Relaxed structures: Pt4PdAu

Films of Pt4PdAu were cut with (110) or (101) faces. Each has the bulk's composition, and bare surfaces. The in-plane lattice was held at the bulk's, and all atoms relaxed.

The (110) surface of Pt4PdAu (P4/mmm), 7.9 Å film, relaxed in r2SCAN (VASP):
24
Lattice="11.939 0 0 0 3.9595 0 0 0 18.8948" pbc="T T F"
Au 5.969 0 6.313
Pd 0 1.98 6.464
Pt 1.973 0 6.617
Pt 9.966 0 6.617
Pt 3.889 1.98 6.568
Pt 8.05 1.98 6.568
Pd 0 0 8.45
Au 5.969 1.98 8.414
Pt 3.947 0 8.475
Pt 7.992 0 8.475
Pt 1.934 1.98 8.494
Pt 10.005 1.98 8.494
Pt 1.934 0 10.4
Pt 10.005 0 10.4
Pd 0 1.98 10.445
Pt 3.947 1.98 10.42
Pt 7.992 1.98 10.42
Au 5.969 0 10.481
Pt 3.889 0 12.327
Pt 8.05 0 12.327
Pt 1.973 1.98 12.278
Pt 9.966 1.98 12.278
Pd 0 0 12.43
Au 5.969 1.98 12.582

The (110) surface of Pt4PdAu (P4/mmm), 7.9 Å film, relaxed in PBEsol (VASP):
24
Lattice="11.8337 0 0 0 3.9299 0 0 0 18.8948" pbc="T T F"
Au 5.917 0 6.351
Pd 0 1.965 6.508
Pt 1.955 0 6.629
Pt 9.879 0 6.629
Pt 3.859 1.965 6.582
Pt 7.974 1.965 6.582
Au 5.917 1.965 8.426
Pd 0 0 8.461
Pt 3.912 0 8.477
Pt 7.922 0 8.477
Pt 1.922 1.965 8.496
Pt 9.911 1.965 8.496
Pt 1.922 0 10.399
Pt 9.911 0 10.399
Pd 0 1.965 10.433
Pt 3.912 1.965 10.418
Pt 7.922 1.965 10.418
Au 5.917 0 10.468
Pt 3.859 0 12.313
Pt 7.974 0 12.313
Pt 1.955 1.965 12.266
Pt 9.879 1.965 12.266
Pd 0 0 12.387
Au 5.917 1.965 12.544

The (101) surface of Pt4PdAu (P4/mmm), 10.8 Å film, relaxed in r2SCAN (VASP):
24
Lattice="12.2629 0 0 0 2.7998 0 0 0 22.9468" pbc="T T F"
Pt 1.303 1.4 6.64
Pt 7.469 0 6.833
Au 5.137 1.4 6.983
Pd 11.371 0 7.279
Pt 3.087 0 8.153
Pt 9.299 1.4 8.272
Pt 0.852 1.4 9.186
Pt 7.141 0 9.382
Au 4.801 1.4 10.023
Pd 10.88 0 10.062
Pt 2.528 0 10.966
Pt 8.782 1.4 11.159
Pt 0.276 1.4 11.788
Pt 6.53 0 11.981
Pd 10.441 0 12.885
Au 4.257 1.4 12.924
Pt 1.917 0 13.565
Pt 8.206 1.4 13.761
Pt 12.021 1.4 14.675
Pt 5.971 0 14.794
Pd 9.95 0 15.668
Au 3.921 1.4 15.964
Pt 1.589 0 16.114
Pt 7.755 1.4 16.306

The (101) surface of Pt4PdAu (P4/mmm), 10.8 Å film, relaxed in PBEsol (VASP):
24
Lattice="12.1556 0 0 0 2.7789 0 0 0 22.9468" pbc="T T F"
Pt 1.371 1.389 6.682
Pt 7.508 0 6.81
Au 5.196 1.389 7.129
Pd 11.357 0 7.355
Pt 3.103 0 8.21
Pt 9.274 1.389 8.302
Pt 0.88 1.389 9.233
Pt 7.09 0 9.349
Pd 10.819 0 10.089
Au 4.779 1.389 10.055
Pt 2.513 0 10.995
Pt 8.706 1.389 11.116
Pt 0.273 1.389 11.83
Pt 6.466 0 11.952
Pd 10.315 0 12.858
Au 4.2 1.389 12.892
Pt 1.889 0 13.597
Pt 8.098 1.389 13.714
Pt 11.861 1.389 14.645
Pt 5.875 0 14.736
Pd 9.777 0 15.592
Au 3.782 1.389 15.818
Pt 1.471 0 16.136
Pt 7.608 1.389 16.265
